Relaxed structures: Pd3S8

In Pd3S8, one S atom in 24 (4-fold site) was replaced by N, P or Se. All runs used one cell of 33 atoms, in which the atoms and the lattice relaxed.

Pd3S8 (R-3), relaxed in r2SCAN (VASP):
{"group": "R-3", "cell": {"a": 8.403, "c": 9.881}, "sites": [["Pd", "9d", 0, 0.5, 0.5], ["S", "6c", 0, 0, 0.1007], ["S", "18f", 0.0366, 0.2706, 0.368]]}

Pd3S8 (R-3), relaxed in PBEsol (VASP):
{"group": "R-3", "cell": {"a": 8.296, "c": 9.717}, "sites": [["Pd", "9d", 0, 0.5, 0.5], ["S", "6c", 0, 0, 0.1033], ["S", "18f", 0.0346, 0.7668, 0.3702]]}

N substituting for S (4-fold site) in Pd3S8 (R-3), 1 in 24, relaxed in r2SCAN (VASP):
{"group": "P3", "cell": {"a": 8.345, "c": 9.778}, "sites": [["N", "1a", 0, 0, 0.0833], ["Pd", "3d", 0.0003, 0.5001, 0.4991], ["Pd", "3d", 0.1613, 0.3244, 0.1643], ["Pd", "3d", 0.3295, 0.1647, 0.836], ["S", "1a", 0, 0, 0.9243], ["S", "1b", "1/3", "2/3", 0.2323], ["S", "1b", "1/3", "2/3", 0.4344], ["S", "1c", "2/3", "1/3", 0.5614], ["S", "1c", "2/3", "1/3", 0.7655], ["S", "3d", 0.0341, 0.2659, 0.6338], ["S", "3d", 0.0644, 0.4332, 0.9657], ["S", "3d", 0.0983, 0.7042, 0.704], ["S", "3d", 0.2643, 0.2312, 0.3652], ["S", "3d", 0.3924, 0.0977, 0.2949], ["S", "3d", 0.4312, 0.3671, 0.0367]]}

N substituting for S (4-fold site) in Pd3S8 (R-3), 1 in 24, relaxed in PBEsol (VASP):
{"group": "P3", "cell": {"a": 8.232, "c": 9.624}, "sites": [["N", "1a", 0, 0, 0.0873], ["Pd", "3d", 0.0004, 0.5001, 0.4989], ["Pd", "3d", 0.1606, 0.323, 0.1641], ["Pd", "3d", 0.3301, 0.1652, 0.8359], ["S", "1a", 0, 0, 0.9236], ["S", "1b", "1/3", "2/3", 0.2277], ["S", "1b", "1/3", "2/3", 0.4352], ["S", "1c", "2/3", "1/3", 0.5592], ["S", "1c", "2/3", "1/3", 0.7683], ["S", "3d", 0.032, 0.2632, 0.6314], ["S", "3d", 0.0674, 0.434, 0.9634], ["S", "3d", 0.0996, 0.702, 0.7059], ["S", "3d", 0.2614, 0.2304, 0.3678], ["S", "3d", 0.3955, 0.099, 0.2928], ["S", "3d", 0.4324, 0.3651, 0.0393]]}

P substituting for S (4-fold site) in Pd3S8 (R-3), 1 in 24, relaxed in r2SCAN (VASP):
{"group": "P3", "cell": {"a": 8.371, "c": 9.92}, "sites": [["P", "1a", 0, 0, 0.108], ["Pd", "3d", 0.0001, 0.5, 0.4995], ["Pd", "3d", 0.1616, 0.3251, 0.1655], ["Pd", "3d", 0.3333, 0.1668, 0.8331], ["S", "1a", 0, 0, 0.8997], ["S", "1b", "1/3", "2/3", 0.232], ["S", "1b", "1/3", "2/3", 0.4344], ["S", "1c", "2/3", "1/3", 0.5654], ["S", "1c", "2/3", "1/3", 0.7663], ["S", "3d", 0.0362, 0.2708, 0.6318], ["S", "3d", 0.0617, 0.4317, 0.9662], ["S", "3d", 0.1006, 0.703, 0.7006], ["S", "3d", 0.2701, 0.2343, 0.3684], ["S", "3d", 0.3973, 0.1008, 0.2986], ["S", "3d", 0.4316, 0.3688, 0.0344]]}

P substituting for S (4-fold site) in Pd3S8 (R-3), 1 in 24, relaxed in PBEsol (VASP):
{"group": "P3", "cell": {"a": 8.261, "c": 9.769}, "sites": [["P", "1a", 0, 0, 0.1102], ["Pd", "3d", 0.1629, 0.3275, 0.1659], ["Pd", "3d", 0.3336, 0.1671, 0.8333], ["Pd", "3d", 0.5, 0.4999, 0.4995], ["S", "1a", 0, 0, 0.8958], ["S", "1b", "1/3", "2/3", 0.2298], ["S", "1b", "1/3", "2/3", 0.4372], ["S", "1c", "2/3", "1/3", 0.5627], ["S", "1c", "2/3", "1/3", 0.7689], ["S", "3d", 0.034, 0.268, 0.6297], ["S", "3d", 0.0647, 0.4323, 0.9642], ["S", "3d", 0.1015, 0.701, 0.7027], ["S", "3d", 0.2667, 0.2331, 0.3703], ["S", "3d", 0.4003, 0.1017, 0.2962], ["S", "3d", 0.432, 0.3668, 0.0368]]}

Se substituting for S (4-fold site) in Pd3S8 (R-3), 1 in 24, relaxed in r2SCAN (VASP):
{"group": "P3", "cell": {"a": 8.428, "c": 9.921}, "sites": [["Pd", "3d", 0.1688, 0.8295, 0.1672], ["Pd", "3d", 0.334, 0.1669, 0.8326], ["Pd", "3d", 0.4999, 0.4997, 0.5005], ["S", "1a", 0, 0, 0.8892], ["S", "1b", "1/3", "2/3", 0.234], ["S", "1b", "1/3", "2/3", 0.4352], ["S", "1c", "2/3", "1/3", 0.5673], ["S", "1c", "2/3", "1/3", 0.7679], ["S", "3d", 0.0376, 0.2726, 0.6314], ["S", "3d", 0.0622, 0.4322, 0.965], ["S", "3d", 0.0994, 0.7031, 0.7003], ["S", "3d", 0.2729, 0.2346, 0.3686], ["S", "3d", 0.3972, 0.0993, 0.3001], ["S", "3d", 0.4333, 0.3714, 0.0338], ["Se", "1a", 0, 0, 0.1076]]}

Se substituting for S (4-fold site) in Pd3S8 (R-3), 1 in 24, relaxed in PBEsol (VASP):
{"group": "P3", "cell": {"a": 8.324, "c": 9.757}, "sites": [["Pd", "3d", 0, 0.5002, 0.5005], ["Pd", "3d", 0.1696, 0.8293, 0.1673], ["Pd", "3d", 0.3346, 0.1673, 0.8328], ["S", "1a", 0, 0, 0.8851], ["S", "1b", "1/3", "2/3", 0.2325], ["S", "1b", "1/3", "2/3", 0.439], ["S", "1c", "2/3", "1/3", 0.5642], ["S", "1c", "2/3", "1/3", 0.7701], ["S", "3d", 0.0354, 0.2697, 0.6295], ["S", "3d", 0.0646, 0.4326, 0.9627], ["S", "3d", 0.1001, 0.7011, 0.7028], ["S", "3d", 0.27, 0.234, 0.3705], ["S", "3d", 0.3998, 0.0999, 0.2977], ["S", "3d", 0.4336, 0.3693, 0.0361], ["Se", "1a", 0, 0, 0.11]]}
